Ti2Se3Te (P3m1)

This crystal was modelled from Mo2Se3Te (P3m1; itself made from MoSe2 by substitution) by replacing Mo by Ti.

How was it computed?
GPAW relaxed the cell in PBE+D3(BJ), with GPAW's PBE PAW data sets, plane waves to 550 eV, Gaussian smearing of 0.1 eV, D3(BJ) dispersion. That geometry also served for r2SCAN+rVV10 (VASP). A copy was also relaxed with PBE+rVV10L (VASP).

Computing times, on virtual CPUs of a shared server
Method | k-points | One run
PBE+D3(BJ) (GPAW) | 13×13×3 | 2.3 min on 2 CPUs
PBE+rVV10L (VASP) | 13×13×3 | not given
r2SCAN+rVV10 (VASP) | 13×13×3 | not given
One run is the wall time to compute the 6-atom cell from scratch, at fixed geometry with those k-points, plus any analysis of its bands, orbitals and charges, which differs between methods.

The density of states is a broadened average over interpolated bands, and can be 20% or more from the value at the Fermi level itself.

Where are the atoms?
data_Ti2Se3Te
_symmetry_space_group_name_H-M 'P3m1'
_symmetry_Int_Tables_number 156
_cell_length_a 3.491
_cell_length_b 3.491
_cell_length_c 12.626
_cell_angle_alpha 90
_cell_angle_beta 90
_cell_angle_gamma 120
loop_
_atom_site_label
_atom_site_fract_x
_atom_site_fract_y
_atom_site_fract_z
Se1 0 0 0.8821
Se2 0 0 0.6287
Se3 0.3333 0.6667 0.1136
Ti1 0.3333 0.6667 0.7557
Ti2 0 0 0.2334
Te1 0.3333 0.6667 0.3865

What does the calculation predict?
Method | Formation energy (eV/atom) | Volume per atom (Å³) | Density of states at E_F (states/eV per atom)
PBE+D3(BJ) | −0.892 | 22.20 | 0.48
r2SCAN+rVV10 | n/a | n/a | 0.39
PBE+rVV10L | −0.896 | 23.71 | 0.46

It has no band gap in PBE+D3(BJ), and the states at the Fermi level are mainly Ti d.